Orthorhombic AgCuMnO3 from first principles

The starting structure is that of Ag2BiO3 (Pnna), with Bi replaced by Mn, and the Ag on one of its sites replaced by Cu.

Method
VASP relaxed the atoms and the lattice in PBE+U, with PBE PAW potentials (O, Mn_pv, Cu, Ag), a 520 eV cutoff, Gaussian smearing of 0.05 eV, U = 3.9 eV on Mn d and 4×4×3 k-points along the computed cell's own vectors. r2SCAN was run once at that geometry, with no U, from the same starting spins. The spins are collinear and spin–orbit coupling is left out, so no moment has an orbital part. An atom's moment is the part within a sphere round it, so the atoms' moments needn't add up to the cell's. In a test, such moments on V to Ni lay typically 0.2 to 0.4 μB from measured ordered moments. In a test, a search of spin orders like the one below ended with antiparallel spins for three in four known antiferromagnets, and with parallel ones for seven in eight ferromagnets.

Computing times, on virtual CPUs of a shared server
Method | k-points | Work | Runs | Total CPU time
PBE+U (VASP) | 4×4×3 | 1 cell of 24 atoms, relaxed | 5 | 4 h
r2SCAN (VASP) | 4×4×3 | 1 cell of 24 atoms, fixed geometry | 1 | 7.5 h
A total includes any relaxation, mostly from another method's geometry, and further runs for band edges, spin states, other properties or references, whose cells and meshes can differ.

A machine-learned potential finds that the relaxed structure, once disturbed, distorts and gains about 39 meV per atom or more. In a metal, r2SCAN tends to overstate moments. The PBE+U formation energy is against the pure elements, each relaxed by the same method but with no U on Mn. It includes the fitted corrections of Wang et al. (2021) that the Materials Project uses: −0.687 eV for each O and −1.668 eV for each Mn. In a test on known compounds, such values lay typically 0.05 eV per atom from measured enthalpies, and over 0.18 in one case of ten. It doesn't show whether the crystal is stable against other compounds.

Results
Property | Method and value
Net spin moment of the 24-atom cell | PBE+U gives 12.01 μB, r2SCAN gives 12.00 μB
Formation energy | PBE+U gives −1.067 eV/atom
Volume | PBE+U gives 12.09 Å³ per atom

In PBE+U the state given has parallel spins, and no gap or one of under 0.1 eV. Its spins started with sizes of 5 μB on Mn and 1 μB on Cu. The crystal was first relaxed from a start with parallel spins, and two other patterns of signs were then tried at that geometry. The first state is the one given. The nearest other had antiparallel spins that cancel, and lay 158 meV per atom of Mn above it. An order that wasn't tried may lie lower. The relaxation kept the symmetry of the atoms and their starting spins. Any distortions of under 0.02 Å were then averaged out.

Structure
The crystal is orthorhombic (Pnna). Its 24-atom cell in POSCAR format:
AgCuMnO3
1.0
5.7589 0 0
0 5.5937 0
0 0 9.0093
O Mn Cu Ag
12 4 4 4
Direct
0.4487 0.6898 0.5592
0.5513 0.1898 0.0592
0.9487 0.8102 0.0592
0.4487 0.8102 0.9408
0.9487 0.6898 0.4408
0.339 0.75 0.25
0.0513 0.1898 0.9408
0.161 0.25 0.25
0.661 0.25 0.75
0.5513 0.3102 0.4408
0.839 0.75 0.75
0.0513 0.3102 0.5592
0.25 0.5 0.399
0.75 0.5 0.601
0.75 0 0.899
0.25 0 0.101
0.5 0 0.5
0 0 0.5
0 0.5 0
0.5 0.5 0
0.7109 0.75 0.25
0.2109 0.75 0.75
0.7891 0.25 0.25
0.2891 0.25 0.75

Spin moments in μB, in the same order of atoms:
PBE+U: −0.21 −0.21 −0.21 −0.21 −0.21 −0.21 −0.21 −0.21 −0.21 −0.21 −0.21 −0.21 3.97 3.97 3.97 3.97 −0.29 −0.29 −0.29 −0.29 −0.10 −0.10 −0.10 −0.10
r2SCAN: −0.15 −0.15 −0.15 −0.15 −0.15 −0.08 −0.15 −0.08 −0.08 −0.15 −0.08 −0.15 3.63 3.63 3.63 3.63 −0.28 −0.28 −0.28 −0.28 −0.06 −0.06 −0.06 −0.06